Relaxed structures: ZrPS

Films of ZrPS with (100) faces were cut to different thicknesses. Each has the bulk's composition, and bare surfaces. Indices refer to the conventional cell of the ordered crystal (P4/nmm). The in-plane lattice was held at the bulk's, and all atoms relaxed.

ZrPS (P4/nmm), relaxed in r2SCAN:
{"group": "P4/nmm", "origin": 2, "cell": {"a": 3.609, "c": 7.842}, "sites": [["P", "2a", 0.25, 0.75, 0], ["S", "2c", 0.25, 0.25, 0.3744], ["Zr", "2c", 0.25, 0.25, 0.744]]}

ZrPS (P4/nmm), relaxed in PBEsol:
{"group": "P4/nmm", "origin": 2, "cell": {"a": 3.553, "c": 7.792}, "sites": [["P", "2a", 0.25, 0.75, 0], ["S", "2c", 0.25, 0.25, 0.3772], ["Zr", "2c", 0.25, 0.25, 0.7424]]}

ZrPS (P4/nmm), relaxed in r2SCAN+SOC:
{"group": "P4/nmm", "origin": 2, "cell": {"a": 3.61, "c": 7.84}, "sites": [["P", "2a", 0.25, 0.75, 0], ["S", "2c", 0.25, 0.25, 0.3745], ["Zr", "2c", 0.25, 0.25, 0.7439]]}

The (100) surface of ZrPS (P4/nmm), 3.6 Å film, relaxed in r2SCAN:
6
Lattice="3.6094 0 0 0 7.8409 0 0 0 14.7762" pbc="T T F"
S 0 3.633 5.88
P 1.805 7.545 6.714
Zr 1.805 2.329 7.155
Zr 0 5.512 7.621
P 0 0.296 8.062
S 1.805 4.208 8.896

The (100) surface of ZrPS (P4/nmm), 3.6 Å film, relaxed in PBEsol:
6
Lattice="3.5525 0 0 0 7.7921 0 0 0 14.7762" pbc="T T F"
S 0 3.623 5.862
P 1.776 7.504 6.707
Zr 1.776 2.345 7.161
Zr 0 5.447 7.615
P 0 0.288 8.069
S 1.776 4.169 8.915

The (100) surface of ZrPS (P4/nmm), 3.6 Å film, relaxed in r2SCAN+SOC:
6
Lattice="3.6101 0 0 0 7.8402 0 0 0 14.7762" pbc="T T F"
S 0 3.633 5.879
P 1.805 7.545 6.714
Zr 1.805 2.33 7.155
Zr 0 5.51 7.622
P 0 0.295 8.062
S 1.805 4.207 8.897

The (100) surface of ZrPS (P4/nmm), 5.3 Å film, relaxed in r2SCAN:
9
Lattice="3.6094 0 0 0 7.8409 0 0 0 16.5523" pbc="T T F"
S 0 3.068 6.497
P 1.805 7.72 6.515
Zr 0 5.717 6.721
P 0 0.002 8.276
Zr 1.805 2.24 8.276
S 1.805 4.89 8.276
Zr 0 5.717 9.832
P 1.805 7.72 10.038
S 0 3.068 10.056

The (100) surface of ZrPS (P4/nmm), 5.3 Å film, relaxed in PBEsol:
9
Lattice="3.5525 0 0 0 7.7921 0 0 0 16.5523" pbc="T T F"
S 0 3.05 6.517
P 1.776 7.684 6.546
Zr 0 5.684 6.723
P 0 0.005 8.276
Zr 1.776 2.211 8.276
S 1.776 4.84 8.276
Zr 0 5.684 9.829
S 0 3.05 10.035
P 1.776 7.684 10.006

The (100) surface of ZrPS (P4/nmm), 5.3 Å film, relaxed in r2SCAN+SOC:
9
Lattice="3.6101 0 0 0 7.8402 0 0 0 16.5523" pbc="T T F"
S 0 3.067 6.496
P 1.805 7.72 6.514
Zr 0 5.716 6.72
P 0 0.002 8.276
Zr 1.805 2.24 8.276
S 1.805 4.89 8.276
Zr 0 5.716 9.832
P 1.805 7.72 10.038
S 0 3.067 10.056

The (100) surface of ZrPS (P4/nmm), 7.1 Å film, relaxed in r2SCAN:
12
Lattice="3.6094 0 0 0 7.8409 0 0 0 18.3285" pbc="T T F"
P 1.805 7.494 6.288
S 0 3.043 6.363
Zr 0 5.715 6.813
Zr 1.805 2.082 7.99
P 0 7.805 8.352
S 1.805 4.89 8.494
S 0 2.951 9.834
P 1.805 0.036 9.976
Zr 0 5.758 10.338
Zr 1.805 2.125 11.515
P 0 0.346 12.04
S 1.805 4.798 11.966

The (100) surface of ZrPS (P4/nmm), 7.1 Å film, relaxed in PBEsol:
12
Lattice="3.5525 0 0 0 7.7921 0 0 0 18.3285" pbc="T T F"
S 0 3.011 6.389
P 1.776 7.482 6.426
Zr 0 5.617 6.857
Zr 1.776 2.054 8.039
P 0 7.748 8.321
S 1.776 4.838 8.51
S 0 2.954 9.819
P 1.776 0.044 10.008
Zr 0 5.738 10.29
Zr 1.776 2.175 11.472
P 0 0.31 11.903
S 1.776 4.781 11.939

The (100) surface of ZrPS (P4/nmm), 7.1 Å film, relaxed in r2SCAN+SOC:
12
Lattice="3.6101 0 0 0 7.8402 0 0 0 18.3285" pbc="T T F"
P 1.805 7.494 6.287
S 0 3.043 6.363
Zr 0 5.715 6.813
Zr 1.805 2.083 7.99
P 0 7.804 8.352
S 1.805 4.889 8.494
S 0 2.951 9.834
P 1.805 0.036 9.976
Zr 0 5.758 10.338
Zr 1.805 2.125 11.516
P 0 0.346 12.041
S 1.805 4.797 11.966

The (100) surface of ZrPS (P4/nmm), 8.9 Å film, relaxed in r2SCAN:
15
Lattice="3.6094 0 0 0 7.8409 0 0 0 20.1047" pbc="T T F"
S 0 3.06 6.437
P 1.805 7.582 6.353
Zr 0 5.7 6.747
Zr 1.805 2.132 8.131
P 0 0.06 8.212
S 1.805 4.887 8.414
P 1.805 0.117 10.052
S 0 2.926 10.052
Zr 0 5.937 10.052
S 1.805 4.887 11.691
P 0 0.06 11.893
Zr 1.805 2.132 11.974
Zr 0 5.7 13.358
S 0 3.06 13.668
P 1.805 7.582 13.751

The (100) surface of ZrPS (P4/nmm), 8.9 Å film, relaxed in PBEsol:
15
Lattice="3.5525 0 0 0 7.7921 0 0 0 20.1047" pbc="T T F"
S 0 3.028 6.479
P 1.776 7.609 6.513
Zr 0 5.644 6.797
P 0 0.04 8.22
Zr 1.776 2.131 8.174
S 1.776 4.841 8.425
P 1.776 0.101 10.052
S 0 2.932 10.052
Zr 0 5.86 10.052
S 1.776 4.841 11.679
P 0 0.04 11.884
Zr 1.776 2.131 11.931
Zr 0 5.644 13.308
S 0 3.028 13.625
P 1.776 7.609 13.592

The (100) surface of ZrPS (P4/nmm), 8.9 Å film, relaxed in r2SCAN+SOC:
15
Lattice="3.6101 0 0 0 7.8402 0 0 0 20.1047" pbc="T T F"
P 1.805 7.581 6.35
S 0 3.06 6.437
Zr 0 5.7 6.746
Zr 1.805 2.132 8.131
P 0 0.06 8.213
S 1.805 4.887 8.413
P 1.805 0.117 10.052
S 0 2.926 10.052
Zr 0 5.937 10.052
S 1.805 4.887 11.691
P 0 0.06 11.892
Zr 1.805 2.132 11.974
Zr 0 5.7 13.359
S 0 3.06 13.668
P 1.805 7.581 13.755
